Orthorhombic ZnCd3Te4 from first principles

This crystal was derived from MgCd3Te4 (Pmm2; itself made from CdTe by substitution) by replacing Mg by Zn.

How was it computed?
The geometry is from r2SCAN (our DFT code, 500 eV cutoff) under symmetry constraints. Single-point runs followed with the hybrid HSE06 (VASP).

Computing times, on virtual CPUs of a shared AMD EPYC server
Method | k-points | One run
r2SCAN (our DFT code) | 5×3×4 | 62 s on 1 CPU
GLLB-SC (GPAW) | 5×3×4 | not given
v2-sregTM (VASP) | 5×3×4 | not given
HSE06 (VASP) | 3×2×2 | not given
DD-r2SCANH (VASP) | 3×2×2 | not given
One run is the wall time to compute the 8-atom cell from scratch, at fixed geometry with those k-points, plus any analysis of its bands, orbitals and charges, which differs between methods. One run of DD-r2SCANH (VASP) leaves out the run for its permittivity.

Spin-orbit coupling is left out of the properties listed below, though the crystal holds Te. For the thermal conductivity, force constants were fitted to randomly displaced supercells, with k-meshes of their own, for the phonons' Boltzmann equation with three-phonon, four-phonon and isotope scattering. The crystal is perfect, ordered and at its 0 K volume, and conduction and scattering by electrons are left out. With r2SCAN or PBEsol, half of about 90 measured crystals came within a fifth and nine in ten within a factor of 2, not counting the softest and most anharmonic, for which no value is given. A random alloy can conduct several times less than an ordered one, and tens of times less if its masses differ widely. A learned potential lacks long-range dipole forces, and is typically 10 to 25% from DFT.

Where are the atoms?
The crystal is orthorhombic (Pmm2). Its primitive cell in POSCAR format:
ZnCd3Te4
1.0
4.5496 0 0
0 9.1232 0
0 0 6.4507
Zn Cd Te
1 3 4
Direct
0 0 0.002
0 0.5 0
0.5 0.7596 0.5005
0.5 0.2404 0.5005
0 0.762 0.2393
0 0.238 0.2393
0.5 0.5 0.7402
0.5 0 0.7783

What is known of its stability?
At 0 K, r2SCAN finds no imaginary vibration at the zone centre.

What does the calculation predict?
Method | Band gap (eV) | Formation energy (eV/atom) | Volume per atom (Å³) | Mean lattice thermal conductivity at 300 K (W/(m K))
r2SCAN | 1.24 | −0.558 | 33.47 | 4.64
HSE06 | 1.64 | n/a | n/a | n/a

In r2SCAN the gap is direct; the valence edge is mainly Te p; the conduction edge is mainly Cd s and Te s. Local-orbital AM05 in the program SIESTA disagrees on the formation energy, giving −0.319 eV/atom. OptB86b-vdW in the program VASP disagrees on the band gap, giving 0.63 eV.